Relaxed structures: SrZrO3

In SrZrO3, one Sr atom in 8 was replaced by Mg, Ca or Sc. All runs used one cell of 40 atoms, in which the atoms and the lattice relaxed.

Mg substituting for Sr in SrZrO3 (Pnma), 1 in 8, relaxed in r2SCAN:
40
Lattice="-5.8374 0 -5.732 5.8491 0 -5.7439 -0.0059 -8.1944 5.738" pbc="T T T"
Sr -0.205 -2.088 -8.532
O 1.262 -3.819 -7.395
O 1.337 -0.451 -7.347
O -1.647 -0.355 -6.991
O -1.634 -3.82 -6.936
O 4.209 -0.277 -6.942
O -0.016 -6.146 -6.153
Sr 2.745 -2.071 -5.797
Sr -3.098 -2.026 -5.791
Zr 0.021 -8.169 -5.656
Zr 0.021 -4.123 -5.656
O 0.074 -2.046 -5.308
O 1.797 -4.271 -4.603
O -1.146 -7.714 -3.97
O -1.146 -4.577 -3.97
O -2.733 -2.07 -3.318
O 3.11 -2.027 -3.324
Zr 2.89 -8.17 -2.866
Zr -2.966 -4.055 -2.873
Zr 2.89 -4.121 -2.866
Zr 2.878 -0.042 -2.879
Sr -0.211 -2.009 -2.794
Mg -0.774 -6.146 -2.707
O 2.925 -6.146 -2.495
O -2.85 -6.146 -2.411
O 1.256 -0.278 -1.657
O 1.331 -3.646 -1.609
O -1.653 -3.743 -1.253
O -0.18 -6.146 -0.744
Zr -0.005 -8.185 -0.043
Sr 3.145 -6.146 -0.002
Zr -0.005 -4.107 -0.043
Sr -2.777 -6.146 0.096
O 0.069 -2.051 0.43
O -4.052 -8.021 1.141
O 1.689 -7.814 1.196
O 1.689 -4.477 1.196
O -1.211 -7.847 1.616
O -1.211 -4.445 1.616
Sr 0.143 -6.146 2.872

Mg substituting for Sr in SrZrO3 (Pnma), 1 in 8, relaxed in PBEsol:
40
Lattice="-5.8107 0 -5.702 5.8219 0 -5.7133 -0.0056 -8.1502 5.7076" pbc="T T T"
Sr -0.216 -2.076 -8.482
O 1.249 -3.789 -7.361
O 1.324 -0.46 -7.312
O -1.641 -0.358 -6.952
O -1.631 -3.781 -6.899
O 4.186 -0.294 -6.905
O -0.033 -6.113 -6.134
Sr 2.722 -2.064 -5.769
Sr -3.095 -2.012 -5.763
Zr 0.019 -8.127 -5.628
Zr 0.019 -4.098 -5.628
O 0.084 -2.034 -5.266
O 1.797 -4.257 -4.589
O -1.141 -7.673 -3.951
O -1.141 -4.553 -3.951
O -2.714 -2.057 -3.316
O 3.102 -2.018 -3.321
Zr 2.875 -8.128 -2.851
Zr 2.875 -4.097 -2.851
Zr -2.953 -4.032 -2.861
Zr 2.863 -0.043 -2.866
Sr -0.221 -1.999 -2.775
Mg -0.758 -6.113 -2.687
O 2.907 -6.113 -2.465
O -2.846 -6.113 -2.389
O 1.243 -0.286 -1.653
O 1.318 -3.615 -1.604
O -1.647 -3.717 -1.245
O -0.179 -6.113 -0.73
Zr -0.003 -8.142 -0.037
Sr 3.139 -6.113 0.002
Zr -0.003 -4.084 -0.037
Sr -2.75 -6.113 0.097
O 0.079 -2.041 0.442
O -4.025 -7.968 1.124
O 1.687 -7.761 1.184
O 1.687 -4.464 1.184
O -1.201 -7.797 1.616
O -1.201 -4.428 1.616
Sr 0.152 -6.113 2.854

Ca substituting for Sr in SrZrO3 (Pnma), 1 in 8, relaxed in r2SCAN:
40
Lattice="-5.8376 0 -5.7745 5.8274 0 -5.7642 0.0051 -8.1854 5.7694" pbc="T T T"
Sr -0.185 -2.064 -8.612
O 1.249 -3.772 -7.405
O 1.244 -0.367 -7.422
O -1.688 -3.807 -6.986
O -1.69 -0.339 -6.989
O 4.144 -0.285 -6.981
O -0.108 -6.139 -6.212
Zr -0.007 -8.177 -5.752
Zr -0.007 -4.101 -5.752
Sr -3.121 -2.049 -5.822
Sr 2.711 -2.043 -5.817
O 0.079 -2.047 -5.336
O 1.656 -4.43 -4.522
O -1.198 -7.785 -4.056
O -1.198 -4.494 -4.056
O -2.783 -2.048 -3.33
O 3.05 -2.045 -3.325
Ca 0.237 -6.139 -2.963
Zr -2.9 -8.175 -2.884
Zr 2.907 -8.18 -2.884
Zr -2.9 -4.104 -2.884
Zr 2.907 -4.098 -2.884
Sr -0.179 -2.029 -2.843
O -3.073 -6.139 -2.445
O 2.703 -6.139 -2.445
O 1.249 -3.726 -1.653
O 1.254 -0.321 -1.636
O -1.685 -3.754 -1.219
O -0.096 -6.139 -0.568
Zr -0.004 -8.172 -0.023
Sr -2.738 -6.139 0.033
Sr 3.106 -6.139 0.038
Zr -0.004 -4.106 -0.023
O 0.084 -2.046 0.433
O 1.673 -7.869 1.227
O -4.172 -7.848 1.242
O 1.673 -4.409 1.227
O -1.25 -7.818 1.64
O -1.25 -4.461 1.64
Sr 0.206 -6.139 2.86

Ca substituting for Sr in SrZrO3 (Pnma), 1 in 8, relaxed in PBEsol:
40
Lattice="-5.8134 0 -5.7398 5.8021 0 -5.7284 0.0056 -8.1387 5.7341" pbc="T T T"
Sr -0.198 -2.054 -8.554
O 1.239 -3.739 -7.365
O 1.235 -0.381 -7.381
O -1.687 -3.77 -6.938
O -1.687 -0.352 -6.942
O 4.121 -0.299 -6.933
O -0.124 -6.104 -6.191
Sr -3.122 -2.038 -5.791
Sr 2.686 -2.031 -5.785
Zr -0.008 -8.131 -5.717
Zr -0.008 -4.078 -5.717
O 0.09 -2.034 -5.286
O 1.653 -4.423 -4.5
O -1.188 -7.728 -4.026
O -1.188 -4.48 -4.026
O -2.763 -2.036 -3.328
O 3.045 -2.033 -3.322
Ca 0.242 -6.104 -2.951
Zr -2.888 -8.129 -2.867
Zr 2.894 -8.133 -2.866
Zr -2.888 -4.079 -2.867
Zr 2.894 -4.075 -2.866
Sr -0.192 -2.016 -2.82
O -3.067 -6.104 -2.415
O 2.683 -6.104 -2.411
O 1.24 -3.688 -1.647
O 1.244 -0.331 -1.631
O -1.681 -3.717 -1.208
O -0.106 -6.104 -0.581
Zr -0.003 -8.125 -0.022
Sr -2.713 -6.104 0.036
Sr 3.106 -6.104 0.043
Zr -0.003 -4.083 -0.023
O 0.095 -2.035 0.448
O -4.149 -7.785 1.229
O 1.671 -7.81 1.215
O 1.671 -4.398 1.215
O -1.239 -7.76 1.635
O -1.239 -4.448 1.635
Sr 0.218 -6.104 2.838

Sc substituting for Sr in SrZrO3 (Pnma), 1 in 8, relaxed in r2SCAN:
40
Lattice="-5.8528 0 -5.7564 5.8101 0 -5.7133 0.0213 -8.1497 5.7349" pbc="T T T"
Sr -0.211 -2.093 -8.547
O 1.249 -0.47 -7.367
O 1.25 -3.769 -7.318
O -1.717 -3.828 -6.924
O -1.72 -0.365 -6.934
O 4.114 -0.247 -6.903
O -0.152 -6.112 -6.19
Sr -3.161 -2.055 -5.81
Sr 2.671 -2.02 -5.789
Zr -0.033 -8.129 -5.708
Zr -0.033 -4.095 -5.708
O 0.044 -2.044 -5.283
O 1.558 -7.662 -4.401
O 1.558 -4.563 -4.401
O -1.099 -7.6 -3.908
O -1.099 -4.625 -3.908
O -2.756 -2.038 -3.346
O 3.076 -2.037 -3.324
Sc 0.343 -6.112 -3.115
Zr -2.887 -8.126 -2.865
Zr 2.891 -8.139 -2.852
Zr -2.887 -4.098 -2.865
Zr 2.891 -4.085 -2.852
Sr -0.19 -1.982 -2.812
O -3.125 -6.112 -2.431
O 2.505 -6.112 -2.377
O 1.27 -3.605 -1.632
O 1.272 -0.306 -1.584
O -1.699 -3.71 -1.199
O -0.054 -6.112 -0.883
Zr -0.003 -8.131 -0.067
Zr -0.003 -4.094 -0.067
Sr -2.722 -6.112 -0.001
Sr 3.108 -6.112 0.043
O 0.065 -2.031 0.452
O 1.677 -7.829 1.216
O 1.677 -4.395 1.216
O -1.267 -7.711 1.595
O -1.267 -4.514 1.595
Sr 0.249 -6.112 2.842

Sc substituting for Sr in SrZrO3 (Pnma), 1 in 8, relaxed in PBEsol:
40
Lattice="-5.8278 0 -5.7216 5.782 0 -5.6754 0.0229 -8.1025 5.6985" pbc="T T T"
Sr -0.223 -2.082 -8.487
O 1.24 -3.74 -7.275
O 1.236 -0.477 -7.327
O -1.717 -3.795 -6.876
O -1.717 -0.375 -6.887
O 4.088 -0.256 -6.853
O -0.167 -6.077 -6.166
Sr -3.159 -2.046 -5.779
Sr 2.646 -2.006 -5.756
Zr -0.036 -8.082 -5.669
Zr -0.036 -4.071 -5.669
O 0.051 -2.03 -5.238
O 1.551 -7.599 -4.375
O 1.551 -4.555 -4.375
O -1.088 -7.545 -3.876
O -1.088 -4.609 -3.876
O -2.737 -2.024 -3.339
O 3.068 -2.028 -3.316
Sc 0.343 -6.077 -3.093
Zr -2.875 -8.082 -2.85
Zr 2.878 -8.089 -2.833
Zr -2.875 -4.071 -2.85
Zr 2.878 -4.064 -2.833
Sr -0.2 -1.969 -2.788
O -3.113 -6.077 -2.409
O 2.486 -6.077 -2.344
O 1.259 -3.574 -1.629
O 1.263 -0.311 -1.576
O -1.694 -3.676 -1.189
O -0.058 -6.077 -0.894
Zr -0.002 -8.082 -0.065
Zr -0.002 -4.072 -0.065
Sr -2.701 -6.077 -0.001
Sr 3.105 -6.077 0.048
O 0.074 -2.022 0.46
O 1.675 -7.777 1.204
O 1.675 -4.377 1.204
O -1.257 -7.655 1.588
O -1.257 -4.499 1.588
Sr 0.26 -6.077 2.821
